Crystal record: HoFeCo3B (P6/mmm)

The starting structure is that of YFeCo3B (P6/mmm), with Y replaced by Ho.

Method
VASP relaxed the atoms and the lattice in PBE, with PBE PAW potentials (B, Fe_pv, Co, Ho_3), a 520 eV cutoff, Gaussian smearing of 0.1 eV and 6×6×4 k-points along the computed cell's own vectors. The spins are collinear and spin–orbit coupling is left out, so no moment has an orbital part. An atom's moment is the part within a sphere round it, so the atoms' moments needn't add up to the cell's. In a test, such moments on V to Ni lay typically 0.2 to 0.4 μB from measured ordered moments. In a test, a search of spin orders like the one below ended with antiparallel spins for three in four known antiferromagnets, and with parallel ones for seven in eight ferromagnets.

Computing times, on virtual CPUs of a shared Intel Xeon server
Method | k-points | Work | Runs | Total CPU time
PBE (VASP) | 6×6×4 | 1 cell of 12 atoms, relaxed | 6 | 8.2 h
A total includes any relaxation, mostly from another method's geometry, and further runs for band edges, spin states, other properties or references, whose cells and meshes can differ.

The 4f electrons of Ho are frozen in the core, as in Ho³⁺, so no computed moment includes theirs. By Hund's rules the free ion has 10 μB, from spin and orbit together, and a crystal's field can lower that. The PBE formation energy is against the pure elements, each relaxed by the same method, and has no fitted corrections. In a test on known compounds, such values lay typically 0.05 eV per atom from measured enthalpies, and over 0.18 in one case of ten. It doesn't show whether the crystal is stable against other compounds.

Results
Property | Method and value
Net spin moment of the 12-atom cell, without the 4f electrons of Ho | PBE gives 9.10 μB
Formation energy | PBE gives −0.337 eV/atom
Volume | PBE gives 12.39 Å³ per atom

In PBE the state given has parallel spins, and no gap or one of under 0.1 eV. Its spins started with sizes of 3 μB on Fe and 2.5 μB on Co. The crystal was first relaxed from a start with parallel spins, and two other patterns of signs were then tried at that geometry. The first state is the one given. The nearest other had antiparallel spins that cancel, and lay 18 meV per atom of Co or Fe above it. An order that wasn't tried may lie lower. The relaxation kept the symmetry of the atoms and their starting spins. Any distortions of under 0.02 Å were then averaged out.

Structure
The crystal is hexagonal, P6/mmm (No. 191), with a = 5.031 Å, c = 6.783 Å. These and the sites are of the conventional cell, and the computed one has 12 atoms.

Element | Site | Position | Spin moment in PBE, without the 4f electrons of Ho (μB)
B | 2d | 1/3, 2/3, 1/2 | −0.04
Fe | 2c | 1/3, 2/3, 0 | 2.62
Co | 6i | 0, 1/2, 0.2880 | 0.76
Ho | 1a | 0, 0, 0 | −0.23
Ho | 1b | 0, 0, 1/2 | −0.26